Computed properties of Ir3Co3Al2 (P-6m2)

The starting structure is that of Co3Al (P6_3/mmc), with half of the Co replaced by Ir in one ordered arrangement.

We optimised the atoms and lattice with plane-wave PBEsol in Quantum ESPRESSO, keeping the symmetry. For comparison we relaxed it with the machine-learned potential MACE-MPA-0.

Computing times, on virtual CPUs of a shared server
Method | k-points | One run
PBEsol (Quantum ESPRESSO) | 8×8×9 | 3.3 min on 8 CPUs
MACE-MPA-0 | n/a | 1.1 s on 1 CPU
One run is the wall time to compute the 8-atom cell from scratch, at fixed geometry with those k-points, plus any analysis of its bands, orbitals and charges, which differs between methods.

The density of states is a broadened average over interpolated bands, and can be 20% or more from the value at the Fermi level itself. The spins were started parallel, and another order may lie lower.

data_Ir3Co3Al2
_symmetry_space_group_name_H-M 'P-6m2'
_symmetry_Int_Tables_number 187
_cell_length_a 5.339
_cell_length_b 5.339
_cell_length_c 4.104
_cell_angle_alpha 90
_cell_angle_beta 90
_cell_angle_gamma 120
loop_
_atom_site_label
_atom_site_fract_x
_atom_site_fract_y
_atom_site_fract_z
Al1 0.6667 0.3333 0
Al2 0.3333 0.6667 0.5
Co1 0.1694 0.3389 0
Ir1 0.3304 0.1652 0.5

Property | PBEsol | MACE-MPA-0
Formation energy (eV/atom) | −0.216 | −0.299
Bulk modulus (GPa) | n/a | 215
Density of states within 0.4 eV of E_F (states/eV per atom) | 1.24 | n/a

At 0 K, MACE-MPA-0 finds no imaginary vibration in a supercell of 64 atoms.